Relaxed structures: ScAuAg

In ScAuAg, every Ag atom was replaced by Pd, Cd or Hg. Each began in the structure of ScAuAg, and the atoms and the lattice relaxed within its symmetry.

ScAuAg (P4/mmm), relaxed in r2SCAN (VASP):
{"group": "P4/mmm", "cell": {"a": 3.543, "c": 8.815}, "sites": [["Ag", "2g", 0, 0, 0.3348], ["Au", "2h", 0.5, 0.5, 0.1652], ["Sc", "1a", 0, 0, 0], ["Sc", "1d", 0.5, 0.5, 0.5]]}

ScAuAg (P4/mmm), relaxed in PBEsol (VASP):
{"group": "P4/mmm", "cell": {"a": 3.507, "c": 8.727}, "sites": [["Ag", "2g", 0, 0, 0.3346], ["Au", "2h", 0.5, 0.5, 0.1655], ["Sc", "1a", 0, 0, 0], ["Sc", "1d", 0.5, 0.5, 0.5]]}

ScAuAg (P4/mmm), relaxed in LDA (GPAW):
{"group": "P4/mmm", "cell": {"a": 3.472, "c": 8.634}, "sites": [["Ag", "2g", 0, 0, 0.3356], ["Au", "2h", 0.5, 0.5, 0.1661], ["Sc", "1a", 0, 0, 0], ["Sc", "1d", 0.5, 0.5, 0.5]]}

ScAuAg (P4/mmm), relaxed in LAK (VASP):
{"group": "P4/mmm", "cell": {"a": 3.613, "c": 9.017}, "sites": [["Ag", "2g", 0, 0, 0.3355], ["Au", "2h", 0.5, 0.5, 0.1634], ["Sc", "1a", 0, 0, 0], ["Sc", "1d", 0.5, 0.5, 0.5]]}

ScAuAg (P4/mmm), relaxed in TM (VASP):
{"group": "P4/mmm", "cell": {"a": 3.51, "c": 8.814}, "sites": [["Ag", "2g", 0, 0, 0.3336], ["Au", "2h", 0.5, 0.5, 0.1656], ["Sc", "1a", 0, 0, 0], ["Sc", "1d", 0.5, 0.5, 0.5]]}

ScAuAg (P4/mmm), relaxed in optB88-vdW (SIESTA):
{"group": "P4/mmm", "cell": {"a": 3.537, "c": 8.9}, "sites": [["Ag", "2g", 0, 0, 0.3361], ["Au", "2h", 0.5, 0.5, 0.1645], ["Sc", "1a", 0, 0, 0], ["Sc", "1d", 0.5, 0.5, 0.5]]}

ScAuPd (P4/mmm), relaxed in PBEsol (VASP):
{"group": "P4/mmm", "cell": {"a": 3.436, "c": 8.696}, "sites": [["Au", "2h", 0.5, 0.5, 0.1668], ["Pd", "2g", 0, 0, 0.3374], ["Sc", "1a", 0, 0, 0], ["Sc", "1d", 0.5, 0.5, 0.5]]}

ScAuPd (P4/mmm), relaxed in TM (VASP):
{"group": "P4/mmm", "cell": {"a": 3.438, "c": 8.783}, "sites": [["Au", "2h", 0.5, 0.5, 0.1671], ["Pd", "2g", 0, 0, 0.3371], ["Sc", "1a", 0, 0, 0], ["Sc", "1d", 0.5, 0.5, 0.5]]}

ScAuPd (P4/mmm), relaxed in optB88-vdW (SIESTA):
{"group": "P4/mmm", "cell": {"a": 3.461, "c": 8.899}, "sites": [["Au", "2h", 0.5, 0.5, 0.166], ["Pd", "2g", 0, 0, 0.3412], ["Sc", "1a", 0, 0, 0], ["Sc", "1d", 0.5, 0.5, 0.5]]}

ScAuCd (P4/mmm), relaxed in PBEsol (VASP):
{"group": "P4/mmm", "cell": {"a": 3.553, "c": 9.045}, "sites": [["Au", "2h", 0.5, 0.5, 0.1637], ["Cd", "2g", 0, 0, 0.3258], ["Sc", "1a", 0, 0, 0], ["Sc", "1d", 0.5, 0.5, 0.5]]}

ScAuCd (P4/mmm), relaxed in TM (VASP):
{"group": "P4/mmm", "cell": {"a": 3.551, "c": 9.151}, "sites": [["Au", "2h", 0.5, 0.5, 0.1639], ["Cd", "2g", 0, 0, 0.3247], ["Sc", "1a", 0, 0, 0], ["Sc", "1d", 0.5, 0.5, 0.5]]}

ScAuCd (P4/mmm), relaxed in optB88-vdW (SIESTA):
{"group": "P4/mmm", "cell": {"a": 3.511, "c": 9.619}, "sites": [["Au", "2h", 0.5, 0.5, 0.1584], ["Cd", "2g", 0, 0, 0.323], ["Sc", "1a", 0, 0, 0], ["Sc", "1d", 0.5, 0.5, 0.5]]}

ScAuHg (P4/mmm), relaxed in PBEsol (VASP):
{"group": "P4/mmm", "cell": {"a": 3.59, "c": 8.924}, "sites": [["Au", "2h", 0.5, 0.5, 0.1605], ["Hg", "2g", 0, 0, 0.3275], ["Sc", "1a", 0, 0, 0], ["Sc", "1d", 0.5, 0.5, 0.5]]}

ScAuHg (P4/mmm), relaxed in LDA (GPAW):
{"group": "P4/mmm", "cell": {"a": 3.556, "c": 8.819}, "sites": [["Au", "2h", 0.5, 0.5, 0.1617], ["Hg", "2g", 0, 0, 0.3281], ["Sc", "1a", 0, 0, 0], ["Sc", "1d", 0.5, 0.5, 0.5]]}

ScAuHg (P4/mmm), relaxed in LAK (VASP):
{"group": "P4/mmm", "cell": {"a": 3.674, "c": 9.412}, "sites": [["Au", "2h", 0.5, 0.5, 0.1555], ["Hg", "2g", 0, 0, 0.3283], ["Sc", "1a", 0, 0, 0], ["Sc", "1d", 0.5, 0.5, 0.5]]}

ScAuHg (P4/mmm), relaxed in TM (VASP):
{"group": "P4/mmm", "cell": {"a": 3.586, "c": 9.027}, "sites": [["Au", "2h", 0.5, 0.5, 0.1606], ["Hg", "2g", 0, 0, 0.327], ["Sc", "1a", 0, 0, 0], ["Sc", "1d", 0.5, 0.5, 0.5]]}

ScAuHg (P4/mmm), relaxed in optB88-vdW (SIESTA):
{"group": "P4/mmm", "cell": {"a": 3.6, "c": 9.093}, "sites": [["Au", "2h", 0.5, 0.5, 0.1607], ["Hg", "2g", 0, 0, 0.3281], ["Sc", "1a", 0, 0, 0], ["Sc", "1d", 0.5, 0.5, 0.5]]}

ScAuHg (P4/mmm), held on the lattice of ScAuAg, relaxed in r2SCAN (VASP):
{"group": "P4/mmm", "cell": {"a": 3.543, "c": 8.815}, "sites": [["Au", "2h", 0.5, 0.5, 0.1612], ["Hg", "2g", 0, 0, 0.3285], ["Sc", "1a", 0, 0, 0], ["Sc", "1d", 0.5, 0.5, 0.5]]}

ScAuHg (P4/mmm), held on the lattice of ScAuAg, relaxed in PBEsol (VASP):
{"group": "P4/mmm", "cell": {"a": 3.507, "c": 8.727}, "sites": [["Au", "2h", 0.5, 0.5, 0.1618], ["Hg", "2g", 0, 0, 0.3285], ["Sc", "1a", 0, 0, 0], ["Sc", "1d", 0.5, 0.5, 0.5]]}

ScAuHg (P4/mmm), held on the lattice of ScAuAg, relaxed in TM (VASP):
{"group": "P4/mmm", "cell": {"a": 3.51, "c": 8.815}, "sites": [["Au", "2h", 0.5, 0.5, 0.1619], ["Hg", "2g", 0, 0, 0.3282], ["Sc", "1a", 0, 0, 0], ["Sc", "1d", 0.5, 0.5, 0.5]]}

ScAuHg (P4/mmm), held on the lattice of ScAuAg, relaxed in optB88-vdW (SIESTA):
{"group": "P4/mmm", "cell": {"a": 3.537, "c": 8.9}, "sites": [["Au", "2h", 0.5, 0.5, 0.1613], ["Hg", "2g", 0, 0, 0.3296], ["Sc", "1a", 0, 0, 0], ["Sc", "1d", 0.5, 0.5, 0.5]]}
